Relaxed structures: V2MoO8

Biaxial strain was applied to V2MoO8 in the (010) plane. Positive strain is tensile. The atoms and the rest of the lattice relaxed, so that the only stress is the imposed one.

V2MoO8 (Cmm2), -1% biaxial strain in the (010) plane, relaxed in r2SCAN (VASP):
{"group": "Cmm2", "cell": {"a": 3.619, "b": 19.321, "c": 4.032}, "sites": [["Mo", "2a", 0, 0, 0.0283], ["O", "2a", 0, 0, 0.6061], ["O", "2b", 0, 0.5, 0.1308], ["O", "4e", 0, 0.0976, 0.0948], ["O", "4e", 0, 0.1868, 0.6049], ["O", "4e", 0, 0.2907, 0.0842], ["V", "4e", 0, 0.1873, 0.0021]]}

V2MoO8 (Cmm2), -1% biaxial strain in the (010) plane, relaxed in PBEsol (VASP):
{"group": "Cmm2", "cell": {"a": 3.622, "b": 19.316, "c": 3.979}, "sites": [["Mo", "2a", 0, 0, 0.9678], ["O", "2a", 0, 0, 0.3983], ["O", "2b", 0, 0.5, 0.8709], ["O", "4e", 0, 0.0976, 0.9068], ["O", "4e", 0, 0.1872, 0.3977], ["O", "4e", 0, 0.2907, 0.9139], ["V", "4e", 0, 0.1876, 0.9945]]}

V2MoO8 (Cmm2), +1% biaxial strain in the (010) plane, relaxed in r2SCAN (VASP):
{"group": "Cmm2", "cell": {"a": 3.692, "b": 19.106, "c": 4.113}, "sites": [["Mo", "2a", 0, 0, 0.9774], ["O", "2a", 0, 0, 0.3908], ["O", "2b", 0, 0.5, 0.8911], ["O", "4e", 0, 0.098, 0.8982], ["O", "4e", 0, 0.1869, 0.387], ["O", "4e", 0, 0.291, 0.9181], ["V", "4e", 0, 0.1884, 0.9986]]}

V2MoO8 (Cmm2), +1% biaxial strain in the (010) plane, relaxed in PBEsol (VASP):
{"group": "Cmm2", "cell": {"a": 3.695, "b": 19.101, "c": 4.059}, "sites": [["Mo", "2a", 0, 0, 0.974], ["O", "2a", 0, 0, 0.3954], ["O", "2b", 0, 0.5, 0.8932], ["O", "4e", 0, 0.0981, 0.9001], ["O", "4e", 0, 0.1876, 0.3893], ["O", "4e", 0, 0.2912, 0.9156], ["V", "4e", 0, 0.1887, 0.9952]]}

V2MoO8 (Cmm2), +2% biaxial strain in the (010) plane, relaxed in r2SCAN (VASP):
{"group": "Cmm2", "cell": {"a": 3.728, "b": 18.999, "c": 4.154}, "sites": [["Mo", "2a", 0, 0, 0.0196], ["O", "2a", 0, 0, 0.6107], ["O", "2b", 0, 0.5, 0.0984], ["O", "4e", 0, 0.0982, 0.1054], ["O", "4e", 0, 0.1869, 0.6171], ["O", "4e", 0, 0.2912, 0.0807], ["V", "4e", 0, 0.1888, 0.0011]]}

V2MoO8 (Cmm2), +2% biaxial strain in the (010) plane, relaxed in PBEsol (VASP):
{"group": "Cmm2", "cell": {"a": 3.732, "b": 18.996, "c": 4.099}, "sites": [["Mo", "2a", 0, 0, 0.0232], ["O", "2a", 0, 0, 0.6064], ["O", "2b", 0, 0.5, 0.097], ["O", "4e", 0, 0.0983, 0.1033], ["O", "4e", 0, 0.1876, 0.6146], ["O", "4e", 0, 0.2914, 0.0831], ["V", "4e", 0, 0.1892, 0.0043]]}

V2MoO8 (Cmm2), +2% biaxial strain in the (010) plane, other dimensions held, relaxed in r2SCAN (VASP):
{"group": "Cmm2", "cell": {"a": 3.728, "b": 19.212, "c": 4.154}, "sites": [["Mo", "2a", 0, 0, 0.0216], ["O", "2a", 0, 0, 0.6125], ["O", "2b", 0, 0.5, 0.1018], ["O", "4e", 0, 0.098, 0.1003], ["O", "4e", 0, 0.1868, 0.6177], ["O", "4e", 0, 0.2907, 0.0806], ["V", "4e", 0, 0.1884, 0.0019]]}

V2MoO8 (Cmm2), +2% biaxial strain in the (010) plane, other dimensions held, relaxed in PBEsol (VASP):
{"group": "Cmm2", "cell": {"a": 3.732, "b": 19.208, "c": 4.099}, "sites": [["Mo", "2a", 0, 0, 0.0251], ["O", "2a", 0, 0, 0.6081], ["O", "2b", 0, 0.5, 0.1001], ["O", "4e", 0, 0.098, 0.0987], ["O", "4e", 0, 0.1874, 0.6153], ["O", "4e", 0, 0.2908, 0.0828], ["V", "4e", 0, 0.1888, 0.0051]]}
